Relaxed structures: GeTe

One point defect at a time was put into GeTe: Ge vacancy; Te-on-Ge antisite; Te vacancy. The perfect cell has 32 atoms. Its lattice was held, and the atoms relaxed.

A neutral Ge vacancy in GeTe (R3m), 32-atom cell, relaxed in r2SCAN (VASP):
{"group": "R3m", "cell": {"a": 16.748, "c": 11.033}, "sites": [["Ge", "9b", 0.0051, 0.5026, 0.996], ["Ge", "9b", 0.0825, 0.165, 0.6793], ["Ge", "9b", 0.1659, 0.083, 0.3402], ["Ge", "18c", 0.0041, 0.2505, 0.0115], ["Te", "3a", 0, 0, 0.4737], ["Te", "9b", 0.0001, 0.5001, 0.4744], ["Te", "9b", 0.084, 0.168, 0.1391], ["Te", "9b", 0.1687, 0.0843, 0.8042], ["Te", "18c", 0.0006, 0.2481, 0.4701]]}

A neutral Ge vacancy in GeTe (R3m), 32-atom cell, relaxed in PBEsol (GPAW):
{"group": "R3m", "cell": {"a": 16.625, "c": 10.444}, "sites": [["Ge", "9b", 0.0043, 0.5021, 0.9892], ["Ge", "9b", 0.0814, 0.1628, 0.6724], ["Ge", "9b", 0.1687, 0.0844, 0.3349], ["Ge", "18c", 0.0042, 0.2503, 0.0038], ["Te", "3a", 0, 0, 0.481], ["Te", "9b", 0.0824, 0.1647, 0.1436], ["Te", "9b", 0.1667, 0.3334, 0.8128], ["Te", "9b", 0.1695, 0.0847, 0.8107], ["Te", "18c", 0.0004, 0.25, 0.4779]]}

A neutral Te-on-Ge antisite in GeTe (R3m), 32-atom cell, spin-polarized, relaxed in r2SCAN (VASP):
{"group": "R3m", "cell": {"a": 16.748, "c": 11.033}, "sites": [["Ge", "9b", 0.0035, 0.5017, 0.9972], ["Ge", "9b", 0.0833, 0.1666, 0.6735], ["Ge", "9b", 0.1656, 0.0828, 0.3407], ["Ge", "18c", 0.0005, 0.2509, 0.0112], ["Te", "3a", 0, 0, 0.4741], ["Te", "3a", 0, 0, 0.99], ["Te", "9b", 0.0005, 0.5002, 0.4741], ["Te", "9b", 0.0896, 0.1792, 0.1521], ["Te", "9b", 0.1673, 0.0836, 0.8024], ["Te", "18c", 0.0019, 0.2501, 0.4687]]}

A neutral Te-on-Ge antisite in GeTe (R3m), 32-atom cell, spin-polarized, relaxed in PBEsol (GPAW):
{"group": "R3m", "cell": {"a": 16.625, "c": 10.444}, "sites": [["Ge", "9b", 0.0008, 0.5004, 0.9924], ["Ge", "9b", 0.0839, 0.1678, 0.6682], ["Ge", "9b", 0.1655, 0.0827, 0.3353], ["Ge", "18c", 0.0825, 0.4152, 0.6696], ["Te", "3a", 0, 0, 0.4805], ["Te", "3a", 0, 0, 0.9917], ["Te", "9b", 0.0886, 0.1772, 0.1544], ["Te", "9b", 0.1667, 0.3334, 0.8138], ["Te", "9b", 0.1691, 0.0846, 0.8083], ["Te", "18c", 0.0013, 0.2503, 0.4762]]}

A neutral Te vacancy in GeTe (R3m), 32-atom cell, relaxed in r2SCAN (VASP):
{"group": "R3m", "cell": {"a": 16.748, "c": 11.033}, "sites": [["Ge", "3a", 0, 0, 0.0191], ["Ge", "9b", 0.0784, 0.1569, 0.6804], ["Ge", "9b", 0.1162, 0.0581, 0.3102], ["Ge", "9b", 0.168, 0.3361, 0.3572], ["Ge", "18c", 0.0735, 0.3926, 0.6551], ["Te", "9b", 0.0122, 0.5061, 0.4638], ["Te", "9b", 0.0841, 0.1683, 0.1525], ["Te", "9b", 0.1606, 0.0803, 0.8255], ["Te", "18c", 0.0002, 0.2523, 0.4781]]}

A neutral Te vacancy in GeTe (R3m), 32-atom cell, relaxed in PBEsol (GPAW):
{"group": "R3m", "cell": {"a": 16.625, "c": 10.444}, "sites": [["Ge", "3a", 0, 0, 0.0011], ["Ge", "9b", 0.0028, 0.5014, 0.0093], ["Ge", "9b", 0.0854, 0.1707, 0.669], ["Ge", "9b", 0.1182, 0.0591, 0.3202], ["Ge", "18c", 0.0801, 0.3995, 0.6518], ["Te", "9b", 0.0066, 0.5033, 0.4824], ["Te", "9b", 0.0847, 0.1694, 0.1511], ["Te", "9b", 0.165, 0.0825, 0.8249], ["Te", "18c", 0.0873, 0.4168, 0.1507]]}
